Pt5CoAl4 (P4/mmm)

Pt5CoAl4 was modelled from Ir5CoAl4 (P4/mmm) by replacing Ir by Pt.

We optimised the atoms and lattice with plane-wave PBEsol in VASP, keeping the symmetry. For comparison we relaxed it with the machine-learned potential PET-OMat-S, r2SCAN (VASP) and BEEF-vdW (VASP).

Computing times, on virtual CPUs of a shared Intel Xeon server
Method | k-points | One run
PBEsol (VASP) | 10×10×2 | not given
BEEF-vdW (VASP) | 10×10×2 | not given
r2SCAN (VASP) | 10×10×2 | not given
PET-OMat-S | n/a | under 1 s on 1 CPU
PBEsol+DMFT (w2dynamics) | 12×12×2 | 13 min on 8 CPUs
One run is the wall time to compute the 10-atom cell from scratch, at fixed geometry with those k-points, plus any analysis of its bands, orbitals and charges, which differs between methods. DMFT's k-points and times are for primitive cells, which can have fewer atoms, and one run covers its bands and all the iterations of its loop.

The cell's proportions changed by 23% as it relaxed. A machine-learned potential finds that this structure, once disturbed, distorts and gains at least 20 meV per atom. BEEF-vdW is a GGA with nonlocal correlation for dispersion forces, fitted with surface chemistry in mind. The density of states is a broadened average over interpolated bands, and can be 20% or more from the value at the Fermi level itself. The spins were started parallel, and another order may lie lower.

The crystal is tetragonal (P4/mmm). Its primitive cell in POSCAR format:
Pt5CoAl4
1.0
-2.8255 0 0
0 -2.8255 0
0 0 17.5071
Al Co Pt
4 1 5
Direct
0 0 0.1948
0 0 0.8052
0 0 0.3989
0 0 0.6011
0 0 0
0.5 0.5 0.5
0.5 0.5 0.1
0.5 0.5 0.9
0.5 0.5 0.2981
0.5 0.5 0.7019

Property | Method and value
Formation energy (eV/atom) | PBEsol gives −0.764, PET-OMat-S gives −0.768, r2SCAN gives −0.837, BEEF-vdW gives −0.736
Spin moment per atom (μB) | PBEsol gives 0.19, r2SCAN gives 0.22, BEEF-vdW gives 0.20
Volume per atom (Å³) | PBEsol gives 13.98, PET-OMat-S gives 14.41, r2SCAN gives 14.20, BEEF-vdW gives 14.64
Bulk modulus (GPa) | PET-OMat-S gives 187
Density of states at E_F (states/eV per atom) | PBEsol gives 0.71, r2SCAN gives 0.47, BEEF-vdW gives 0.69

It has no band gap in PBEsol, and the states at the Fermi level are mainly Co d and Pt d. Dynamical mean-field theory (PBEsol+DMFT in w2dynamics; U = 7.3 eV and J = 0.88 eV on Co d) describes the paramagnet at 600 K. Such results depend on U and J. The paramagnet is a bad metal, in which d electrons of Co scatter too strongly to form quasiparticles, so it has no mass enhancement. It has unscreened d moments of up to 1.8 μB.

At 0 K, PET-OMat-S finds it unstable, with imaginary vibration in a supercell of 40 atoms (down to 57i cm⁻¹).